Relaxed structures: InVP2I2

In InVP2I2, one I atom in 8 was replaced by Cl, Se or Te. All runs used one cell of 24 atoms, in which the atoms and the lattice relaxed.

Cl substituting for I in InVP2I2 (P-6m2), 1 in 8, relaxed in PBE+D3(BJ) (VASP):
{"group": "P3m1", "cell": {"a": 7.486, "c": 12.239}, "sites": [["Cl", "1a", 0, 0, 0.1477], ["I", "1a", 0, 0, 0.8292], ["I", "3d", 0.0026, 0.5013, 0.1793], ["I", "3d", 0.5004, 0.0007, 0.8226], ["In", "1b", "1/3", "2/3", 0.9965], ["In", "3d", 0.3363, 0.1682, 0.0034], ["P", "1b", "1/3", "2/3", 0.4109], ["P", "1b", "1/3", "2/3", 0.5909], ["P", "3d", 0.33, 0.165, 0.4108], ["P", "3d", 0.335, 0.1675, 0.591], ["V", "1a", 0, 0, 0.5031], ["V", "3d", 0, 0.5, 0.5002]]}

Se substituting for I in InVP2I2 (P-6m2), 1 in 8, relaxed in PBE+D3(BJ) (VASP):
{"group": "P3m1", "cell": {"a": 7.496, "c": 12.282}, "sites": [["I", "1a", 0, 0, 0.8184], ["I", "3d", 0.501, 0.002, 0.8308], ["I", "3d", 0.5018, 0.0036, 0.1766], ["In", "1b", "1/3", "2/3", 0.0056], ["In", "3d", 0.3245, 0.1622, 0.0033], ["P", "1b", "1/3", "2/3", 0.4108], ["P", "1b", "1/3", "2/3", 0.5906], ["P", "3d", 0.3318, 0.1659, 0.4104], ["P", "3d", 0.3342, 0.1671, 0.5899], ["Se", "1a", 0, 0, 0.141], ["V", "1a", 0, 0, 0.5007], ["V", "3d", 0.0002, 0.5001, 0.4999]]}

Te substituting for I in InVP2I2 (P-6m2), 1 in 8, relaxed in PBE+D3(BJ) (VASP) (doubtful):
{"group": "P3m1", "cell": {"a": 7.503, "c": 12.364}, "sites": [["I", "1a", 0, 0, 0.8157], ["I", "3d", 0.0002, 0.5001, 0.8312], ["I", "3d", 0.5028, 0.0055, 0.179], ["In", "1b", "1/3", "2/3", 0.0117], ["In", "3d", 0.3262, 0.1631, 0.9988], ["P", "1b", "1/3", "2/3", 0.4109], ["P", "1b", "1/3", "2/3", 0.5893], ["P", "3d", 0.3314, 0.1657, 0.5875], ["P", "3d", 0.335, 0.1675, 0.4094], ["Te", "1a", 0, 0, 0.1596], ["V", "1a", 0, 0, 0.4964], ["V", "3d", 0.0002, 0.5001, 0.4996]]}
